Relaxed structures: Al8C3N4

In Al8C3N4, one C atom in 12 (4-fold site) was replaced by Cl or Se. All runs used one cell of 60 atoms, in which the atoms and the lattice relaxed.

Al8C3N4 (R-3m), relaxed in r2SCAN+SOC:
{"group": "R-3m", "cell": {"a": 3.213, "c": 55.353}, "sites": [["Al", "6c", 0, 0, 0.0627], ["Al", "6c", 0, 0, 0.1501], ["Al", "6c", 0, 0, 0.2252], ["Al", "6c", 0, 0, 0.3157], ["C", "3a", 0, 0, 0], ["C", "6c", 0, 0, 0.1901], ["N", "6c", 0, 0, 0.0958], ["N", "6c", 0, 0, 0.2826]]}

Cl substituting for C (4-fold site) in Al8C3N4 (R-3m), 1 in 12, relaxed in r2SCAN:
{"group": "R3m", "cell": {"a": 6.474, "c": 55.23}, "sites": [["Al", "3a", 0, 0, 0.0619], ["Al", "3a", 0, 0, 0.1403], ["Al", "3a", 0, 0, 0.2389], ["Al", "3a", 0, 0, 0.3162], ["Al", "3a", 0, 0, 0.6839], ["Al", "3a", 0, 0, 0.7724], ["Al", "3a", 0, 0, 0.8491], ["Al", "3a", 0, 0, 0.9389], ["Al", "9b", 0.1668, 0.3337, 0.3946], ["Al", "9b", 0.1671, 0.3342, 0.5599], ["Al", "9b", 0.1675, 0.335, 0.0175], ["Al", "9b", 0.1681, 0.3362, 0.6507], ["Al", "9b", 0.1701, 0.3402, 0.4794], ["Al", "9b", 0.1712, 0.3424, 0.1059], ["Al", "9b", 0.1733, 0.3466, 0.2733], ["Al", "9b", 0.187, 0.374, 0.1797], ["C", "3a", 0, 0, 0.001], ["C", "3a", 0, 0, 0.808], ["C", "9b", 0.001, 0.5005, 0.0004], ["C", "9b", 0.1671, 0.3341, 0.1426], ["C", "9b", 0.1686, 0.3372, 0.5237], ["Cl", "3a", 0, 0, 0.1957], ["N", "3a", 0, 0, 0.0971], ["N", "3a", 0, 0, 0.2807], ["N", "3a", 0, 0, 0.7182], ["N", "3a", 0, 0, 0.9048], ["N", "9b", 0.0004, 0.5002, 0.0955], ["N", "9b", 0.001, 0.5005, 0.7185], ["N", "9b", 0.1674, 0.3348, 0.6167], ["N", "9b", 0.1693, 0.3387, 0.2392]]}

Cl substituting for C (4-fold site) in Al8C3N4 (R-3m), 1 in 12, relaxed in PBEsol:
{"group": "R3m", "cell": {"a": 6.481, "c": 55.389}, "sites": [["Al", "3a", 0, 0, 0.0614], ["Al", "3a", 0, 0, 0.1511], ["Al", "3a", 0, 0, 0.2276], ["Al", "3a", 0, 0, 0.3157], ["Al", "3a", 0, 0, 0.6842], ["Al", "3a", 0, 0, 0.7613], ["Al", "3a", 0, 0, 0.8593], ["Al", "3a", 0, 0, 0.9379], ["Al", "9b", 0.0003, 0.5002, 0.9385], ["Al", "9b", 0.0008, 0.5004, 0.7736], ["Al", "9b", 0.0023, 0.5011, 0.3155], ["Al", "9b", 0.0025, 0.5013, 0.6829], ["Al", "9b", 0.0067, 0.5033, 0.8541], ["Al", "9b", 0.0084, 0.5042, 0.2273], ["Al", "9b", 0.0134, 0.5067, 0.0602], ["Al", "9b", 0.0404, 0.5202, 0.1537], ["C", "3a", 0, 0, 0.192], ["C", "3a", 0, 0, 0.999], ["C", "9b", 0.001, 0.5005, 0.1907], ["C", "9b", 0.0043, 0.5021, 0.8097], ["C", "9b", 0.1672, 0.3344, 0.3329], ["Cl", "3a", 0, 0, 0.8042], ["N", "3a", 0, 0, 0.0954], ["N", "3a", 0, 0, 0.2815], ["N", "3a", 0, 0, 0.7196], ["N", "3a", 0, 0, 0.9028], ["N", "9b", 0.0021, 0.501, 0.7168], ["N", "9b", 0.0058, 0.5029, 0.0943], ["N", "9b", 0.1668, 0.3337, 0.2376], ["N", "9b", 0.1672, 0.3344, 0.6146]]}

Cl substituting for C (4-fold site) in Al8C3N4 (R-3m), 1 in 12, relaxed in r2SCAN+SOC:
{"group": "R3m", "cell": {"a": 6.474, "c": 55.236}, "sites": [["Al", "3a", 0, 0, 0.0619], ["Al", "3a", 0, 0, 0.1403], ["Al", "3a", 0, 0, 0.2388], ["Al", "3a", 0, 0, 0.3162], ["Al", "3a", 0, 0, 0.6839], ["Al", "3a", 0, 0, 0.7724], ["Al", "3a", 0, 0, 0.8491], ["Al", "3a", 0, 0, 0.9389], ["Al", "9b", 0.1668, 0.3337, 0.3946], ["Al", "9b", 0.1671, 0.3342, 0.5599], ["Al", "9b", 0.1674, 0.3348, 0.0175], ["Al", "9b", 0.1681, 0.3363, 0.6507], ["Al", "9b", 0.1701, 0.3402, 0.4794], ["Al", "9b", 0.1711, 0.3423, 0.1059], ["Al", "9b", 0.1733, 0.3465, 0.2733], ["Al", "9b", 0.187, 0.3741, 0.1797], ["C", "3a", 0, 0, 0.001], ["C", "3a", 0, 0, 0.8079], ["C", "9b", 0.001, 0.5005, 0.0004], ["C", "9b", 0.1671, 0.3341, 0.1426], ["C", "9b", 0.1686, 0.3373, 0.5237], ["Cl", "3a", 0, 0, 0.1957], ["N", "3a", 0, 0, 0.097], ["N", "3a", 0, 0, 0.2807], ["N", "3a", 0, 0, 0.7182], ["N", "3a", 0, 0, 0.9048], ["N", "9b", 0.0004, 0.5002, 0.0955], ["N", "9b", 0.0009, 0.5005, 0.7185], ["N", "9b", 0.1674, 0.3348, 0.6167], ["N", "9b", 0.1693, 0.3386, 0.2392]]}

Cl substituting for C (4-fold site) in Al8C3N4 (R-3m), 1 in 12, relaxed in HSE06:
{"group": "R3m", "cell": {"a": 6.465, "c": 55.19}, "sites": [["Al", "3a", 0, 0, 0.0619], ["Al", "3a", 0, 0, 0.1405], ["Al", "3a", 0, 0, 0.2389], ["Al", "3a", 0, 0, 0.3161], ["Al", "3a", 0, 0, 0.6841], ["Al", "3a", 0, 0, 0.7723], ["Al", "3a", 0, 0, 0.8491], ["Al", "3a", 0, 0, 0.9389], ["Al", "9b", 0.1668, 0.3337, 0.3946], ["Al", "9b", 0.1671, 0.3342, 0.5599], ["Al", "9b", 0.1674, 0.3348, 0.0176], ["Al", "9b", 0.168, 0.336, 0.6506], ["Al", "9b", 0.1701, 0.3402, 0.4793], ["Al", "9b", 0.171, 0.342, 0.1059], ["Al", "9b", 0.1733, 0.3466, 0.2733], ["Al", "9b", 0.187, 0.3739, 0.1797], ["C", "3a", 0, 0, 0.001], ["C", "3a", 0, 0, 0.8079], ["C", "9b", 0.0011, 0.5005, 0.0004], ["C", "9b", 0.1671, 0.3342, 0.1426], ["C", "9b", 0.1686, 0.3373, 0.5237], ["Cl", "3a", 0, 0, 0.1958], ["N", "3a", 0, 0, 0.097], ["N", "3a", 0, 0, 0.2806], ["N", "3a", 0, 0, 0.7183], ["N", "3a", 0, 0, 0.9048], ["N", "9b", 0.0003, 0.5002, 0.0955], ["N", "9b", 0.0009, 0.5004, 0.7186], ["N", "9b", 0.1675, 0.3349, 0.6166], ["N", "9b", 0.1693, 0.3386, 0.2392]]}

Se substituting for C (4-fold site) in Al8C3N4 (R-3m), 1 in 12, relaxed in r2SCAN:
{"group": "R3m", "cell": {"a": 6.488, "c": 55.394}, "sites": [["Al", "3a", 0, 0, 0.0614], ["Al", "3a", 0, 0, 0.1506], ["Al", "3a", 0, 0, 0.2274], ["Al", "3a", 0, 0, 0.316], ["Al", "3a", 0, 0, 0.6835], ["Al", "3a", 0, 0, 0.7636], ["Al", "3a", 0, 0, 0.8566], ["Al", "3a", 0, 0, 0.9381], ["Al", "9b", 0.0016, 0.5008, 0.3158], ["Al", "9b", 0.0023, 0.5012, 0.6827], ["Al", "9b", 0.005, 0.5025, 0.2271], ["Al", "9b", 0.0076, 0.5038, 0.8535], ["Al", "9b", 0.0104, 0.5052, 0.0601], ["Al", "9b", 0.0399, 0.5199, 0.1534], ["Al", "9b", 0.1668, 0.3336, 0.2719], ["Al", "9b", 0.167, 0.3339, 0.1071], ["C", "3a", 0, 0, 0.1921], ["C", "3a", 0, 0, 0.999], ["C", "9b", 0.0025, 0.5013, 0.191], ["C", "9b", 0.0032, 0.5016, 0.8099], ["C", "9b", 0.167, 0.3341, 0.3328], ["N", "3a", 0, 0, 0.0954], ["N", "3a", 0, 0, 0.2821], ["N", "3a", 0, 0, 0.7179], ["N", "3a", 0, 0, 0.9038], ["N", "9b", 0.0019, 0.501, 0.7164], ["N", "9b", 0.0065, 0.5033, 0.0938], ["N", "9b", 0.167, 0.334, 0.6153], ["N", "9b", 0.1671, 0.3343, 0.238], ["Se", "3a", 0, 0, 0.8056]]}

Se substituting for C (4-fold site) in Al8C3N4 (R-3m), 1 in 12, relaxed in PBEsol:
{"group": "R3m", "cell": {"a": 6.493, "c": 55.532}, "sites": [["Al", "3a", 0, 0, 0.0621], ["Al", "3a", 0, 0, 0.1436], ["Al", "3a", 0, 0, 0.2365], ["Al", "3a", 0, 0, 0.3162], ["Al", "3a", 0, 0, 0.6842], ["Al", "3a", 0, 0, 0.7726], ["Al", "3a", 0, 0, 0.8492], ["Al", "3a", 0, 0, 0.9383], ["Al", "9b", 0.0003, 0.5001, 0.0616], ["Al", "9b", 0.0006, 0.5003, 0.226], ["Al", "9b", 0.1675, 0.3351, 0.0178], ["Al", "9b", 0.1678, 0.3356, 0.6504], ["Al", "9b", 0.1689, 0.3379, 0.1063], ["Al", "9b", 0.1704, 0.3408, 0.4798], ["Al", "9b", 0.1721, 0.3442, 0.273], ["Al", "9b", 0.1867, 0.3733, 0.1799], ["C", "3a", 0, 0, 0.001], ["C", "3a", 0, 0, 0.8079], ["C", "9b", 0.0008, 0.5004, 0.0005], ["C", "9b", 0.1679, 0.3359, 0.1423], ["C", "9b", 0.1685, 0.337, 0.5234], ["N", "3a", 0, 0, 0.0964], ["N", "3a", 0, 0, 0.2817], ["N", "3a", 0, 0, 0.7181], ["N", "3a", 0, 0, 0.9044], ["N", "9b", 0.0007, 0.5004, 0.7183], ["N", "9b", 0.0009, 0.5005, 0.0955], ["N", "9b", 0.1678, 0.3357, 0.6168], ["N", "9b", 0.1702, 0.3405, 0.2394], ["Se", "3a", 0, 0, 0.1945]]}

Se substituting for C (4-fold site) in Al8C3N4 (R-3m), 1 in 12, relaxed in r2SCAN+SOC:
{"group": "R3m", "cell": {"a": 6.488, "c": 55.392}, "sites": [["Al", "3a", 0, 0, 0.0619], ["Al", "3a", 0, 0, 0.1434], ["Al", "3a", 0, 0, 0.2364], ["Al", "3a", 0, 0, 0.3165], ["Al", "3a", 0, 0, 0.684], ["Al", "3a", 0, 0, 0.7726], ["Al", "3a", 0, 0, 0.8494], ["Al", "3a", 0, 0, 0.9386], ["Al", "9b", 0.0002, 0.5001, 0.0615], ["Al", "9b", 0.0006, 0.5003, 0.2262], ["Al", "9b", 0.1674, 0.3349, 0.0175], ["Al", "9b", 0.1678, 0.3357, 0.6506], ["Al", "9b", 0.1692, 0.3383, 0.1062], ["Al", "9b", 0.1705, 0.341, 0.4798], ["Al", "9b", 0.1719, 0.3437, 0.2732], ["Al", "9b", 0.1866, 0.3732, 0.18], ["C", "3a", 0, 0, 0.001], ["C", "3a", 0, 0, 0.8078], ["C", "9b", 0.0008, 0.5004, 0.0005], ["C", "9b", 0.1679, 0.3359, 0.1423], ["C", "9b", 0.1682, 0.3365, 0.5234], ["N", "3a", 0, 0, 0.0962], ["N", "3a", 0, 0, 0.2821], ["N", "3a", 0, 0, 0.7179], ["N", "3a", 0, 0, 0.9046], ["N", "9b", 0.0007, 0.5003, 0.718], ["N", "9b", 0.001, 0.5005, 0.0953], ["N", "9b", 0.1676, 0.3352, 0.617], ["N", "9b", 0.1699, 0.3399, 0.2396], ["Se", "3a", 0, 0, 0.1944]]}

Se substituting for C (4-fold site) in Al8C3N4 (R-3m), 1 in 12, relaxed in HSE06:
{"group": "R3m", "cell": {"a": 6.478, "c": 55.365}, "sites": [["Al", "3a", 0, 0, 0.0615], ["Al", "3a", 0, 0, 0.1506], ["Al", "3a", 0, 0, 0.2274], ["Al", "3a", 0, 0, 0.3159], ["Al", "3a", 0, 0, 0.6837], ["Al", "3a", 0, 0, 0.7635], ["Al", "3a", 0, 0, 0.8567], ["Al", "3a", 0, 0, 0.938], ["Al", "9b", 0.0017, 0.5008, 0.3157], ["Al", "9b", 0.002, 0.501, 0.6829], ["Al", "9b", 0.005, 0.5025, 0.2271], ["Al", "9b", 0.0077, 0.5038, 0.8535], ["Al", "9b", 0.0106, 0.5053, 0.0602], ["Al", "9b", 0.0398, 0.5199, 0.1534], ["Al", "9b", 0.1668, 0.3336, 0.2718], ["Al", "9b", 0.167, 0.334, 0.1072], ["C", "3a", 0, 0, 0.1922], ["C", "3a", 0, 0, 0.999], ["C", "9b", 0.0026, 0.5013, 0.191], ["C", "9b", 0.0032, 0.5016, 0.81], ["C", "9b", 0.1671, 0.3341, 0.3328], ["N", "3a", 0, 0, 0.0955], ["N", "3a", 0, 0, 0.282], ["N", "3a", 0, 0, 0.718], ["N", "3a", 0, 0, 0.9037], ["N", "9b", 0.0021, 0.501, 0.7164], ["N", "9b", 0.0066, 0.5033, 0.0938], ["N", "9b", 0.167, 0.3341, 0.6152], ["N", "9b", 0.1672, 0.3343, 0.238], ["Se", "3a", 0, 0, 0.8055]]}
